Relaxed structures: Mg2Zn4SeTe5

One point defect at a time was put into Mg2Zn4SeTe5: Zn-on-Mg antisite (site 1 of 2); Te vacancy (site 4 of 5); Zn-on-Te antisite (site 5 of 5). The perfect cell has 36 atoms. Its lattice was held, and the atoms relaxed.

Mg2Zn4SeTe5 (P3m1), relaxed in r2SCAN:
{"group": "P3m1", "cell": {"a": 4.335, "c": 21.558}, "sites": [["Mg", "1b", "1/3", "2/3", 0.4943], ["Mg", "1c", "2/3", "1/3", 0.6747], ["Se", "1c", "2/3", "1/3", 0.1251], ["Te", "1b", "1/3", "2/3", 0.28], ["Te", "1b", "1/3", "2/3", 0.6235], ["Te", "1b", "1/3", "2/3", 0.9693], ["Te", "1c", "2/3", "1/3", 0.4436], ["Te", "1c", "2/3", "1/3", 0.8046], ["Zn", "1b", "1/3", "2/3", 0.1568], ["Zn", "1b", "1/3", "2/3", 0.8464], ["Zn", "1c", "2/3", "1/3", 0.0108], ["Zn", "1c", "2/3", "1/3", 0.3209]]}

Mg2Zn4SeTe5 (P3m1), relaxed in PBEsol:
{"group": "P3m1", "cell": {"a": 4.3, "c": 21.461}, "sites": [["Mg", "1b", "1/3", "2/3", 0.4941], ["Mg", "1c", "2/3", "1/3", 0.6757], ["Se", "1c", "2/3", "1/3", 0.1252], ["Te", "1b", "1/3", "2/3", 0.2793], ["Te", "1b", "1/3", "2/3", 0.6233], ["Te", "1b", "1/3", "2/3", 0.9697], ["Te", "1c", "2/3", "1/3", 0.4422], ["Te", "1c", "2/3", "1/3", 0.8057], ["Zn", "1b", "1/3", "2/3", 0.1564], ["Zn", "1b", "1/3", "2/3", 0.8473], ["Zn", "1c", "2/3", "1/3", 0.011], ["Zn", "1c", "2/3", "1/3", 0.32]]}

Mg2Zn4SeTe5 (P3m1), relaxed in r2SCAN+D3(BJ)-ATM:
{"group": "P3m1", "cell": {"a": 4.312, "c": 21.47}, "sites": [["Mg", "1b", "1/3", "2/3", 0.4944], ["Mg", "1c", "2/3", "1/3", 0.6748], ["Se", "1c", "2/3", "1/3", 0.1252], ["Te", "1b", "1/3", "2/3", 0.2798], ["Te", "1b", "1/3", "2/3", 0.6234], ["Te", "1b", "1/3", "2/3", 0.9693], ["Te", "1c", "2/3", "1/3", 0.4435], ["Te", "1c", "2/3", "1/3", 0.8046], ["Zn", "1b", "1/3", "2/3", 0.1567], ["Zn", "1b", "1/3", "2/3", 0.8465], ["Zn", "1c", "2/3", "1/3", 0.0109], ["Zn", "1c", "2/3", "1/3", 0.3209]]}

A neutral Zn-on-Mg antisite (site 1 of 2) in Mg2Zn4SeTe5 (P3m1), 36-atom cell, relaxed in r2SCAN:
{"group": "P31m", "cell": {"a": 7.508, "c": 21.558}, "sites": [["Mg", "2b", "1/3", "2/3", 0.4953], ["Mg", "3c", 0, 0.6727, 0.6727], ["Se", "3c", 0, 0.6661, 0.1256], ["Te", "1a", 0, 0, 0.2804], ["Te", "1a", 0, 0, 0.6156], ["Te", "1a", 0, 0, 0.9696], ["Te", "2b", "1/3", "2/3", 0.2818], ["Te", "2b", "1/3", "2/3", 0.6241], ["Te", "2b", "1/3", "2/3", 0.9685], ["Te", "3c", 0, 0.6682, 0.8033], ["Te", "3c", 0, 0.6759, 0.4461], ["Zn", "1a", 0, 0, 0.157], ["Zn", "1a", 0, 0, 0.491], ["Zn", "1a", 0, 0, 0.8467], ["Zn", "2b", "1/3", "2/3", 0.1581], ["Zn", "2b", "1/3", "2/3", 0.8451], ["Zn", "3c", 0, 0.6658, 0.0109], ["Zn", "3c", 0, 0.6684, 0.3228]]}

A neutral Zn-on-Mg antisite (site 1 of 2) in Mg2Zn4SeTe5 (P3m1), 36-atom cell, relaxed in PBEsol:
{"group": "P31m", "cell": {"a": 7.449, "c": 21.461}, "sites": [["Mg", "2b", "1/3", "2/3", 0.4954], ["Mg", "3c", 0, 0.6746, 0.6735], ["Se", "3c", 0, 0.6661, 0.1257], ["Te", "1a", 0, 0, 0.2799], ["Te", "1a", 0, 0, 0.6138], ["Te", "1a", 0, 0, 0.9702], ["Te", "2b", "1/3", "2/3", 0.2813], ["Te", "2b", "1/3", "2/3", 0.6244], ["Te", "2b", "1/3", "2/3", 0.9688], ["Te", "3c", 0, 0.6685, 0.8042], ["Te", "3c", 0, 0.6761, 0.4449], ["Zn", "1a", 0, 0, 0.1567], ["Zn", "1a", 0, 0, 0.4898], ["Zn", "1a", 0, 0, 0.8477], ["Zn", "2b", "1/3", "2/3", 0.1579], ["Zn", "2b", "1/3", "2/3", 0.8457], ["Zn", "3c", 0, 0.6656, 0.0111], ["Zn", "3c", 0, 0.6683, 0.3222]]}

A neutral Zn-on-Mg antisite (site 1 of 2) in Mg2Zn4SeTe5 (P3m1), 36-atom cell, relaxed in r2SCAN+D3(BJ)-ATM:
{"group": "P31m", "cell": {"a": 7.469, "c": 21.47}, "sites": [["Mg", "2b", "1/3", "2/3", 0.4954], ["Mg", "3c", 0, 0.673, 0.6729], ["Se", "3c", 0, 0.6661, 0.1256], ["Te", "1a", 0, 0, 0.2803], ["Te", "1a", 0, 0, 0.6154], ["Te", "1a", 0, 0, 0.9697], ["Te", "2b", "1/3", "2/3", 0.2816], ["Te", "2b", "1/3", "2/3", 0.6242], ["Te", "2b", "1/3", "2/3", 0.9685], ["Te", "3c", 0, 0.6683, 0.8032], ["Te", "3c", 0, 0.6756, 0.4459], ["Zn", "1a", 0, 0, 0.1569], ["Zn", "1a", 0, 0, 0.4909], ["Zn", "1a", 0, 0, 0.8468], ["Zn", "2b", "1/3", "2/3", 0.158], ["Zn", "2b", "1/3", "2/3", 0.8451], ["Zn", "3c", 0, 0.6658, 0.011], ["Zn", "3c", 0, 0.6683, 0.3228]]}

A neutral Te vacancy (site 4 of 5) in Mg2Zn4SeTe5 (P3m1), 36-atom cell, relaxed in r2SCAN:
35
Lattice="0 7.5081 0 -6.5022 -3.754 0 0 0 21.5582" pbc="T T T"
Zn -4.441 2.346 0.196
Zn -0.014 2.549 0.219
Zn -2.088 6.1 0.196
Se -4.367 2.441 2.673
Se -0.014 2.458 2.685
Se -2.162 6.195 2.673
Zn -2.19 1.2 3.377
Zn -4.339 4.954 3.377
Zn -0.014 4.967 3.407
Te -4.34 -2.493 6.044
Te -2.189 1.261 6.044
Te -0.014 5.028 6.073
Zn -0.014 2.515 6.923
Zn -2.188 -1.228 6.978
Zn -4.341 2.526 6.978
Te -2.203 -1.15 9.639
Te -4.326 2.604 9.639
Te -0.014 2.579 9.569
Mg -0.014 5.081 10.673
Mg -4.381 -2.39 10.767
Mg -2.148 1.364 10.767
Te -0.014 5.201 13.457
Te -4.486 -2.201 13.575
Te -2.043 1.553 13.575
Mg -2.21 -1.022 14.477
Mg -4.319 2.732 14.477
Mg -0.014 2.896 15.012
Te -4.431 2.511 17.276
Te -2.099 6.265 17.276
Zn -0.014 4.153 17.51
Zn -2.684 0.997 18.41
Zn -3.845 4.751 18.41
Te -0.014 4.881 20.629
Te -2.18 1.16 20.932
Te -4.349 4.914 20.932

A neutral Te vacancy (site 4 of 5) in Mg2Zn4SeTe5 (P3m1), 36-atom cell, relaxed in PBEsol:
35
Lattice="0 7.4485 0 -6.4506 -3.7243 0 0 0 21.461" pbc="T T T"
Zn -4.396 2.332 0.171
Zn -0.013 2.523 0.214
Zn -2.082 6.056 0.171
Se -4.334 2.421 2.638
Se -2.143 6.146 2.638
Se -0.013 2.442 2.666
Zn -2.176 1.189 3.344
Zn -4.301 4.913 3.344
Zn -0.013 4.93 3.383
Te -4.302 -2.478 5.997
Te -2.176 1.246 5.997
Te -0.013 4.989 6.034
Zn -2.173 -1.22 6.942
Zn -4.305 2.504 6.942
Zn -0.013 2.488 6.864
Te -0.013 2.539 9.488
Te -2.19 -1.15 9.583
Te -4.287 2.575 9.583
Mg -0.013 5.017 10.627
Mg -4.355 -2.379 10.742
Mg -2.123 1.346 10.742
Te -0.013 5.116 13.408
Te -4.493 -2.158 13.541
Te -1.984 1.566 13.541
Mg -2.191 -1.014 14.401
Mg -4.286 2.711 14.401
Mg -0.013 2.896 15.097
Te -4.428 2.48 17.203
Te -2.049 6.204 17.203
Zn -0.013 4.157 17.591
Zn -2.63 1.012 18.298
Zn -3.847 4.736 18.298
Te -0.013 4.838 20.508
Te -2.156 1.153 20.824
Te -4.321 4.878 20.824

A neutral Te vacancy (site 4 of 5) in Mg2Zn4SeTe5 (P3m1), 36-atom cell, relaxed in r2SCAN+D3(BJ)-ATM:
35
Lattice="0 7.4691 0 -6.4684 -3.7346 0 0 0 21.4705" pbc="T T T"
Zn -4.412 2.339 0.177
Zn -0.013 2.533 0.219
Zn -2.083 6.073 0.177
Se -4.346 2.429 2.647
Se -2.15 6.164 2.647
Se -0.013 2.448 2.673
Zn -2.181 1.192 3.355
Zn -4.314 4.927 3.355
Zn -0.013 4.943 3.389
Te -4.315 -2.483 6.013
Te -2.18 1.251 6.013
Te -0.013 5.003 6.044
Zn -0.013 2.498 6.888
Zn -2.178 -1.223 6.956
Zn -4.318 2.511 6.956
Te -0.013 2.558 9.523
Te -2.193 -1.147 9.607
Te -4.303 2.587 9.607
Mg -0.013 5.043 10.639
Mg -4.362 -2.38 10.739
Mg -2.133 1.355 10.739
Te -0.013 5.149 13.411
Te -4.476 -2.182 13.533
Te -2.019 1.553 13.533
Mg -2.194 -1.018 14.413
Mg -4.301 2.716 14.413
Mg -0.013 2.879 15.019
Te -4.426 2.499 17.2
Te -2.07 6.234 17.2
Zn -0.013 4.109 17.53
Zn -2.637 1.021 18.303
Zn -3.859 4.756 18.303
Te -0.013 4.851 20.525
Te -2.161 1.16 20.83
Te -4.334 4.895 20.83

A neutral Zn-on-Te antisite (site 5 of 5) in Mg2Zn4SeTe5 (P3m1), 36-atom cell, spin-polarized, relaxed in r2SCAN:
{"group": "P31m", "cell": {"a": 7.508, "c": 21.558}, "sites": [["Mg", "1a", 0, 0, 0.4947], ["Mg", "2b", "1/3", "2/3", 0.4943], ["Mg", "3c", 0, 0.6662, 0.6748], ["Se", "3c", 0, 0.668, 0.1255], ["Te", "1a", 0, 0, 0.2803], ["Te", "1a", 0, 0, 0.6237], ["Te", "2b", "1/3", "2/3", 0.28], ["Te", "2b", "1/3", "2/3", 0.6233], ["Te", "2b", "1/3", "2/3", 0.969], ["Te", "3c", 0, 0.6659, 0.8046], ["Te", "3c", 0, 0.6668, 0.4436], ["Zn", "1a", 0, 0, 0.1573], ["Zn", "1a", 0, 0, 0.8485], ["Zn", "1a", 0, 0, 0.9645], ["Zn", "2b", "1/3", "2/3", 0.1569], ["Zn", "2b", "1/3", "2/3", 0.8455], ["Zn", "3c", 0, 0.6668, 0.3211], ["Zn", "3c", 0, 0.6763, 0.0114]]}

A neutral Zn-on-Te antisite (site 5 of 5) in Mg2Zn4SeTe5 (P3m1), 36-atom cell, spin-polarized, relaxed in PBEsol (doubtful):
{"group": "P31m", "cell": {"a": 7.449, "c": 21.461}, "sites": [["Mg", "1a", 0, 0, 0.4939], ["Mg", "2b", "1/3", "2/3", 0.4946], ["Mg", "3c", 0, 0.6674, 0.6764], ["Se", "3c", 0, 0.6692, 0.1244], ["Te", "1a", 0, 0, 0.2797], ["Te", "1a", 0, 0, 0.6235], ["Te", "2b", "1/3", "2/3", 0.2786], ["Te", "2b", "1/3", "2/3", 0.6243], ["Te", "2b", "1/3", "2/3", 0.9701], ["Te", "3c", 0, 0.6656, 0.8069], ["Te", "3c", 0, 0.666, 0.4424], ["Zn", "1a", 0, 0, 0.1566], ["Zn", "1a", 0, 0, 0.8478], ["Zn", "1a", 0, 0, 0.9662], ["Zn", "2b", "1/3", "2/3", 0.1552], ["Zn", "2b", "1/3", "2/3", 0.8482], ["Zn", "3c", 0, 0.6662, 0.3199], ["Zn", "3c", 0, 0.6775, 0.01]]}

A neutral Zn-on-Te antisite (site 5 of 5) in Mg2Zn4SeTe5 (P3m1), 36-atom cell, spin-polarized, relaxed in r2SCAN+D3(BJ)-ATM:
{"group": "P31m", "cell": {"a": 7.469, "c": 21.47}, "sites": [["Mg", "1a", 0, 0, 0.4948], ["Mg", "2b", "1/3", "2/3", 0.4945], ["Mg", "3c", 0, 0.6662, 0.675], ["Se", "3c", 0, 0.6681, 0.1255], ["Te", "1a", 0, 0, 0.2802], ["Te", "1a", 0, 0, 0.6237], ["Te", "2b", "1/3", "2/3", 0.2798], ["Te", "2b", "1/3", "2/3", 0.6233], ["Te", "2b", "1/3", "2/3", 0.9692], ["Te", "3c", 0, 0.666, 0.8046], ["Te", "3c", 0, 0.6667, 0.4435], ["Zn", "1a", 0, 0, 0.1572], ["Zn", "1a", 0, 0, 0.8486], ["Zn", "1a", 0, 0, 0.9644], ["Zn", "2b", "1/3", "2/3", 0.1567], ["Zn", "2b", "1/3", "2/3", 0.8457], ["Zn", "3c", 0, 0.6667, 0.3211], ["Zn", "3c", 0, 0.6778, 0.0113]]}
